Relaxed structures: Ni3Te2Se4

Films of Ni3Te2Se4 with (010) faces were cut to different thicknesses. Each has the bulk's composition, and bare surfaces. Indices refer to the conventional cell of the ordered crystal (C2/m). The in-plane lattice was held at the bulk's, and all atoms relaxed.

Ni3Te2Se4 (C2/m), relaxed in PBEsol:
{"group": "C2/m", "cell": {"a": 18.539, "b": 3.674, "c": 4.908, "beta": 90.11}, "sites": [["Ni", "2a", 0, 0, 0], ["Ni", "4i", 0.1531, 0.5, 0.5187], ["Se", "4i", 0.0406, 0.5, 0.2864], ["Se", "4i", 0.1158, 0, 0.7927], ["Te", "4i", 0.2149, 0, 0.247]]}

The (010) surface of Ni3Te2Se4 (C2/m), 3.7 Å film, relaxed in r2SCAN:
18
Lattice="4.9933 0.0094 0 -0.0039 18.8209 0 0 0 14.8372" pbc="T T F"
Se 0.725 7.387 6.23
Se 4.265 11.443 6.23
Te 3.892 4.94 6.564
Te 1.098 13.89 6.564
Se 1.681 0.932 6.814
Se 3.308 17.898 6.814
Ni -0.002 9.41 6.925
Ni 2.679 2.88 7.371
Ni 2.31 15.95 7.371
Ni 2.312 6.54 7.466
Ni 2.677 12.291 7.466
Ni 0 0 7.912
Se 3.31 8.487 8.024
Se 1.679 10.343 8.024
Te 1.1 4.48 8.273
Te 3.89 14.35 8.273
Se 4.267 2.033 8.607
Se 0.723 16.797 8.607

The (010) surface of Ni3Te2Se4 (C2/m), 3.7 Å film, relaxed in PBEsol:
18
Lattice="4.9084 0.0002 0 -0.0377 18.5388 0 0 0 14.8372" pbc="T T F"
Se 0.698 7.267 6.272
Se 4.173 11.272 6.272
Te 3.837 4.888 6.538
Te 1.034 13.651 6.538
Se 1.642 0.932 6.703
Se 3.229 17.607 6.703
Ni -0.019 9.269 7.009
Ni 2.618 2.845 7.323
Ni 2.253 15.694 7.323
Ni 2.272 6.425 7.515
Ni 2.599 12.114 7.515
Ni 0 0 7.828
Se 3.247 8.338 8.134
Se 1.623 10.201 8.134
Te 1.052 4.381 8.299
Te 3.818 14.158 8.299
Se 4.192 2.002 8.565
Se 0.679 16.537 8.565

The (010) surface of Ni3Te2Se4 (C2/m), 5.5 Å film, relaxed in r2SCAN:
27
Lattice="4.9933 0.0094 0 -0.0039 18.8209 0 0 0 16.6743" pbc="T T F"
Te 3.214 5.252 6.437
Te 1.776 13.579 6.437
Se 1.549 0.773 6.543
Se 0.732 7.288 6.528
Se 4.257 11.542 6.528
Se 3.44 18.057 6.543
Ni 2.468 2.882 6.926
Ni 2.521 15.949 6.926
Ni -0.002 9.41 6.965
Ni 0 0 8.337
Se 4.059 2.136 8.337
Te 0.897 4.15 8.337
Ni 2.049 6.529 8.337
Se 3.396 8.544 8.337
Se 1.593 10.287 8.337
Ni 2.94 12.301 8.337
Te 4.093 14.68 8.337
Se 0.931 16.694 8.337
Ni 2.468 2.882 9.748
Ni -0.002 9.41 9.71
Ni 2.521 15.949 9.748
Se 1.549 0.773 10.131
Se 0.732 7.288 10.146
Se 4.257 11.542 10.146
Se 3.44 18.057 10.131
Te 3.214 5.252 10.237
Te 1.776 13.579 10.237

The (010) surface of Ni3Te2Se4 (C2/m), 5.5 Å film, relaxed in PBEsol:
27
Lattice="4.9084 0.0002 0 -0.0377 18.5388 0 0 0 16.6743" pbc="T T F"
Te 3.185 5.219 6.461
Se 0.687 7.146 6.515
Se 4.184 11.393 6.515
Te 1.686 13.32 6.461
Se 1.493 0.767 6.555
Se 3.378 17.772 6.555
Ni 2.391 2.856 6.933
Ni 2.48 15.683 6.933
Ni -0.019 9.269 6.958
Ni 0 0 8.337
Se 3.948 2.09 8.337
Te 0.825 4.124 8.337
Ni 1.999 6.444 8.337
Se 3.322 8.395 8.337
Se 1.549 10.144 8.337
Ni 2.871 12.095 8.337
Te 4.046 14.415 8.337
Se 0.923 16.449 8.337
Ni 2.391 2.856 9.741
Ni -0.019 9.269 9.716
Ni 2.48 15.683 9.741
Se 1.493 0.767 10.12
Se 3.378 17.772 10.12
Te 3.185 5.219 10.214
Se 0.687 7.146 10.159
Se 4.184 11.393 10.159
Te 1.686 13.32 10.214

The (010) surface of Ni3Te2Se4 (C2/m), 7.3 Å film, relaxed in r2SCAN:
36
Lattice="4.9933 0.0094 0 -0.0039 18.8209 0 0 0 18.5115" pbc="T T F"
Se 1.612 0.82 6.499
Te 3.528 5.206 6.503
Te 1.461 13.624 6.503
Se 3.378 18.01 6.499
Se 0.881 7.353 6.589
Se 4.109 11.477 6.589
Ni 2.636 2.846 6.864
Ni 2.354 15.985 6.864
Ni -0.002 9.41 7.031
Te 1.201 4.104 8.345
Ni 2.277 6.521 8.349
Ni 2.712 12.309 8.349
Te 3.789 14.727 8.345
Ni 0 0 8.369
Se 4.128 2.171 8.372
Se 3.46 8.588 8.438
Se 1.529 10.243 8.438
Se 0.862 16.659 8.372
Se 1.531 0.832 10.073
Se 0.864 7.249 10.139
Ni -0.002 9.41 10.143
Se 4.126 11.581 10.139
Se 3.458 17.998 10.073
Ni 2.714 2.898 10.163
Te 3.791 5.316 10.166
Te 1.199 13.514 10.166
Ni 2.275 15.932 10.163
Ni 0 0 11.48
Ni 2.356 6.574 11.647
Ni 2.634 12.256 11.647
Se 4.111 2.066 11.922
Se 0.879 16.764 11.922
Te 1.463 4.214 12.009
Se 3.38 8.6 12.012
Se 1.61 10.231 12.012
Te 3.526 14.616 12.009

The (010) surface of Ni3Te2Se4 (C2/m), 7.3 Å film, relaxed in PBEsol:
36
Lattice="4.9084 0.0002 0 -0.0377 18.5388 0 0 0 18.5115" pbc="T T F"
Se 1.55 0.811 6.501
Te 3.525 5.168 6.542
Te 1.346 13.371 6.542
Se 3.32 17.728 6.501
Se 0.882 7.232 6.608
Se 3.989 11.307 6.608
Ni 2.565 2.821 6.839
Ni 2.306 15.718 6.839
Ni -0.019 9.269 7.027
Ni 0 0 8.319
Te 1.152 4.069 8.341
Te 3.719 14.47 8.341
Se 4.03 2.14 8.355
Ni 2.25 6.432 8.378
Ni 2.621 12.107 8.378
Se 0.841 16.399 8.355
Se 3.412 8.444 8.488
Se 1.459 10.095 8.488
Se 1.478 0.826 10.024
Se 3.393 17.713 10.024
Ni 2.64 2.837 10.134
Ni 2.231 15.702 10.134
Te 3.738 5.201 10.171
Se 0.86 7.13 10.157
Ni -0.019 9.269 10.193
Se 4.011 11.409 10.157
Te 1.133 13.338 10.171
Ni 0 0 11.485
Ni 2.325 6.448 11.672
Ni 2.546 12.091 11.672
Se 4.008 2.038 11.904
Se 0.863 16.501 11.904
Te 1.365 4.102 11.969
Se 3.339 8.459 12.01
Se 1.532 10.08 12.01
Te 3.506 14.437 11.969
